Computed properties of Ba3Zr2Nb2O12 (R-3m)

Ba3Zr2Nb2O12 was modelled from Sr3Zr2Nb2O12 (R-3m) by replacing Sr by Ba.

Structure relaxed by PBEsol in the program Quantum ESPRESSO. Also run on that structure: the hybrid PBE0 (VASP). Relaxed separately: the machine-learned potential SevenNet-l3i5.

Computing times, on virtual CPUs of a shared server
Method | k-points | One run
PBEsol (Quantum ESPRESSO) | 4×4×4 | 2.2 min on 6 CPUs
PBE0 (VASP) | 2×2×2 | not given
SevenNet-l3i5 | n/a | 2 s on 1 CPU
One run is the wall time to compute the 19-atom cell from scratch, at fixed geometry with those k-points, plus any analysis of its bands, orbitals and charges, which differs between methods.

The crystal is trigonal (R-3m). Its primitive cell in POSCAR format:
Ba3Zr2Nb2O12
1.0
2.9003 5.0234 0
-2.9003 5.0234 0
0 -3.3489 9.3804
O Ba Zr Nb
12 3 2 2
Direct
0.7591 0.7591 0.7479
0.5 0.5 0
0.2409 0.2409 0.2521
0 0 0.5
0.7703 0.2409 0.2521
0.5 0 0.5
0.2297 0.7591 0.7479
0 0.5 0
0.2409 0.7703 0.2521
0 0.5 0.5
0.7591 0.2297 0.7479
0.5 0 0
0.7513 0.7513 0.2539
0 0 0
0.2487 0.2487 0.7461
0.3779 0.3779 0.1337
0.6221 0.6221 0.8663
0.8729 0.8729 0.6188
0.1271 0.1271 0.3812

Zr has 6 O at 2.09 Å; Nb has 6 O at 1.99 to 2.01 Å.

Band gap (eV): PBEsol gives 2.16, PBE0 gives 4.24
Formation energy (eV/atom): PBEsol gives −3.159, SevenNet-l3i5 gives −2.983
Volume per atom (Å³): PBEsol gives 14.39, SevenNet-l3i5 gives 15.12
Bulk modulus (GPa): SevenNet-l3i5 gives 159

In PBEsol the gap is direct; the valence edge is mainly O p; the conduction edge is mainly Nb d.

At 0 K, SevenNet-l3i5 finds a vibration that is very soft or unstable.